Relaxed structures: MoGe2

Films of MoGe2 with (100) faces were cut to different thicknesses. Each has the bulk's composition, and bare surfaces. The in-plane lattice was held at the bulk's, and all atoms relaxed.

The (100) surface of MoGe2 (I4/mmm), 4.9 Å film, relaxed in r2SCAN:
9
Lattice="8.1902 0 0 0 3.3194 0 0 0 16.297" pbc="T T F"
Ge 1.33 1.66 6.385
Ge 6.86 1.66 6.385
Mo 4.095 1.66 6.995
Mo 0 0 8.148
Ge 2.476 0 8.148
Ge 5.715 0 8.148
Mo 4.095 1.66 9.302
Ge 1.33 1.66 9.912
Ge 6.86 1.66 9.912

The (100) surface of MoGe2 (I4/mmm), 4.9 Å film, relaxed in PBEsol:
9
Lattice="8.1871 0 0 0 3.297 0 0 0 16.297" pbc="T T F"
Ge 1.342 1.648 6.393
Ge 6.845 1.648 6.393
Mo 4.094 1.648 6.993
Mo 0 0 8.148
Ge 2.48 0 8.148
Ge 5.707 0 8.148
Mo 4.094 1.648 9.304
Ge 1.342 1.648 9.904
Ge 6.845 1.648 9.904

The (100) surface of MoGe2 (I4/mmm), 4.9 Å film, relaxed in r2SCAN+SOC:
9
Lattice="8.1898 0 0 0 3.3195 0 0 0 16.297" pbc="T T F"
Ge 1.329 1.66 6.385
Ge 6.861 1.66 6.385
Mo 4.095 1.66 6.994
Mo 0 0 8.148
Ge 2.476 0 8.148
Ge 5.714 0 8.148
Mo 4.095 1.66 9.302
Ge 1.329 1.66 9.912
Ge 6.861 1.66 9.912

The (100) surface of MoGe2 (I4/mmm), 6.6 Å film, relaxed in r2SCAN:
12
Lattice="8.1902 0 0 0 3.3194 0 0 0 17.9455" pbc="T T F"
Ge 1.492 1.66 6.466
Ge 6.699 1.66 6.466
Mo 4.095 1.66 6.724
Mo 0 0 8.105
Ge 2.734 0 8.152
Ge 5.456 0 8.152
Ge 1.361 1.66 9.794
Mo 4.095 1.66 9.84
Ge 6.829 1.66 9.794
Mo 0 0 11.221
Ge 2.603 0 11.48
Ge 5.587 0 11.48

The (100) surface of MoGe2 (I4/mmm), 6.6 Å film, relaxed in PBEsol:
12
Lattice="8.1871 0 0 0 3.297 0 0 0 17.9455" pbc="T T F"
Ge 1.489 1.648 6.47
Ge 6.698 1.648 6.47
Mo 4.094 1.648 6.735
Mo 0 0 8.118
Ge 2.73 0 8.165
Ge 5.457 0 8.165
Ge 1.364 1.648 9.781
Mo 4.094 1.648 9.827
Ge 6.824 1.648 9.781
Mo 0 0 11.211
Ge 2.605 0 11.476
Ge 5.582 0 11.476

The (100) surface of MoGe2 (I4/mmm), 6.6 Å film, relaxed in r2SCAN+SOC:
12
Lattice="8.1898 0 0 0 3.3195 0 0 0 17.9455" pbc="T T F"
Ge 1.49 1.66 6.465
Ge 6.7 1.66 6.465
Mo 4.095 1.66 6.723
Mo 0 0 8.107
Ge 2.734 0 8.15
Ge 5.456 0 8.15
Ge 1.361 1.66 9.795
Mo 4.095 1.66 9.839
Ge 6.828 1.66 9.795
Mo 0 0 11.222
Ge 2.605 0 11.481
Ge 5.585 0 11.481

The (100) surface of MoGe2 (I4/mmm), 8.2 Å film, relaxed in r2SCAN:
15
Lattice="8.1902 0 0 0 3.3194 0 0 0 19.594" pbc="T T F"
Ge 1.43 1.66 6.464
Ge 6.76 1.66 6.464
Mo 4.095 1.66 6.746
Mo 0 0 8.149
Ge 2.717 0 8.124
Ge 5.473 0 8.124
Ge 1.327 1.66 9.797
Mo 4.095 1.66 9.797
Ge 6.863 1.66 9.797
Mo 0 0 11.445
Ge 2.717 0 11.47
Ge 5.473 0 11.47
Mo 4.095 1.66 12.848
Ge 1.43 1.66 13.13
Ge 6.76 1.66 13.13

The (100) surface of MoGe2 (I4/mmm), 8.2 Å film, relaxed in PBEsol:
15
Lattice="8.1871 0 0 0 3.297 0 0 0 19.594" pbc="T T F"
Ge 1.437 1.648 6.478
Ge 6.75 1.648 6.478
Mo 4.094 1.648 6.751
Ge 2.719 0 8.14
Ge 5.468 0 8.14
Mo 0 0 8.16
Ge 1.33 1.648 9.797
Mo 4.094 1.648 9.797
Ge 6.857 1.648 9.797
Mo 0 0 11.434
Ge 2.719 0 11.454
Ge 5.468 0 11.454
Mo 4.094 1.648 12.843
Ge 1.437 1.648 13.116
Ge 6.75 1.648 13.116

The (100) surface of MoGe2 (I4/mmm), 8.2 Å film, relaxed in r2SCAN+SOC:
15
Lattice="8.1898 0 0 0 3.3195 0 0 0 19.594" pbc="T T F"
Ge 1.429 1.66 6.463
Ge 6.761 1.66 6.463
Mo 4.095 1.66 6.747
Mo 0 0 8.15
Ge 2.717 0 8.123
Ge 5.473 0 8.123
Ge 1.328 1.66 9.797
Mo 4.095 1.66 9.797
Ge 6.862 1.66 9.797
Mo 0 0 11.444
Ge 2.717 0 11.471
Ge 5.473 0 11.471
Mo 4.095 1.66 12.847
Ge 1.429 1.66 13.131
Ge 6.761 1.66 13.131

The (100) surface of MoGe2 (I4/mmm), 9.9 Å film, relaxed in r2SCAN:
18
Lattice="8.1902 0 0 0 3.3194 0 0 0 21.2425" pbc="T T F"
Ge 1.461 1.66 6.459
Ge 6.729 1.66 6.459
Mo 4.095 1.66 6.704
Mo 0 0 8.117
Ge 2.736 0 8.121
Ge 5.455 0 8.121
Ge 1.335 1.66 9.766
Mo 4.095 1.66 9.828
Ge 6.855 1.66 9.766
Mo 0 0 11.415
Ge 2.76 0 11.477
Ge 5.431 0 11.477
Ge 1.36 1.66 13.121
Mo 4.095 1.66 13.125
Ge 6.831 1.66 13.121
Mo 0 0 14.538
Ge 2.634 0 14.784
Ge 5.556 0 14.784

The (100) surface of MoGe2 (I4/mmm), 9.9 Å film, relaxed in PBEsol:
18
Lattice="8.1871 0 0 0 3.297 0 0 0 21.2425" pbc="T T F"
Ge 1.462 1.648 6.474
Ge 6.725 1.648 6.474
Mo 4.094 1.648 6.726
Mo 0 0 8.137
Ge 2.731 0 8.145
Ge 5.456 0 8.145
Ge 1.337 1.648 9.771
Mo 4.094 1.648 9.833
Ge 6.85 1.648 9.771
Mo 0 0 11.41
Ge 2.757 0 11.471
Ge 5.43 0 11.471
Ge 1.362 1.648 13.097
Mo 4.094 1.648 13.106
Ge 6.825 1.648 13.097
Mo 0 0 14.516
Ge 2.631 0 14.768
Ge 5.556 0 14.768

The (100) surface of MoGe2 (I4/mmm), 9.9 Å film, relaxed in r2SCAN+SOC:
18
Lattice="8.1898 0 0 0 3.3195 0 0 0 21.2425" pbc="T T F"
Ge 1.461 1.66 6.459
Ge 6.728 1.66 6.459
Mo 4.095 1.66 6.704
Mo 0 0 8.118
Ge 2.735 0 8.122
Ge 5.455 0 8.122
Ge 1.336 1.66 9.766
Mo 4.095 1.66 9.828
Ge 6.854 1.66 9.766
Mo 0 0 11.414
Ge 2.759 0 11.476
Ge 5.431 0 11.476
Ge 1.36 1.66 13.121
Mo 4.095 1.66 13.124
Ge 6.83 1.66 13.121
Mo 0 0 14.539
Ge 2.634 0 14.784
Ge 5.556 0 14.784
